Relaxed structures: Mg2TiGeO6

One point defect at a time was put into Mg2TiGeO6: Ti vacancy; Ge interstitial. The perfect cell has 40 atoms. Its lattice was held, and the atoms relaxed.

A neutral Ti vacancy in Mg2TiGeO6 (R3), 40-atom cell, spin-polarized, relaxed in PBEsol (VASP):
{"group": "R3", "cell": {"a": 10.033, "c": 13.763}, "sites": [["Ge", "3a", 0, 0, 0.852], ["Ge", "9b", 0.0037, 0.4984, 0.852], ["Mg", "3a", 0, 0, 0.3351], ["Mg", "3a", 0, 0, 0.6415], ["Mg", "9b", 0.0029, 0.4989, 0.3558], ["Mg", "9b", 0.0059, 0.5056, 0.6381], ["O", "9b", 0.0062, 0.6926, 0.5808], ["O", "9b", 0.0079, 0.1862, 0.5784], ["O", "9b", 0.0129, 0.1721, 0.2526], ["O", "9b", 0.0181, 0.3413, 0.0911], ["O", "9b", 0.026, 0.8134, 0.0884], ["O", "9b", 0.1516, 0.144, 0.7567], ["O", "9b", 0.16, 0.6803, 0.0857], ["O", "9b", 0.1734, 0.0245, 0.9153], ["Ti", "9b", 0.0002, 0.5031, 0.1468]]}

A neutral Ge interstitial in Mg2TiGeO6 (R3), 40-atom cell, relaxed in PBEsol (VASP):
{"group": "R3", "cell": {"a": 10.033, "c": 13.763}, "sites": [["Ge", "3a", 0, 0, 0.3067], ["Ge", "3a", 0, 0, 0.4682], ["Ge", "9b", 0.0021, 0.5077, 0.3539], ["Mg", "3a", 0, 0, 0.1167], ["Mg", "3a", 0, 0, 0.8555], ["Mg", "9b", 0.0083, 0.5018, 0.8585], ["Mg", "9b", 0.1725, 0.8254, 0.4805], ["O", "9b", 0.0083, 0.6529, 0.7487], ["O", "9b", 0.0167, 0.8257, 0.5951], ["O", "9b", 0.0192, 0.1599, 0.7484], ["O", "9b", 0.0222, 0.3388, 0.5929], ["O", "9b", 0.1524, 0.4839, 0.7464], ["O", "9b", 0.155, 0.4676, 0.0899], ["O", "9b", 0.1622, 0.6766, 0.5931], ["O", "9b", 0.168, 0.1427, 0.2418], ["Ti", "3a", 0, 0, 0.6466], ["Ti", "9b", 0.0054, 0.4961, 0.6524]]}
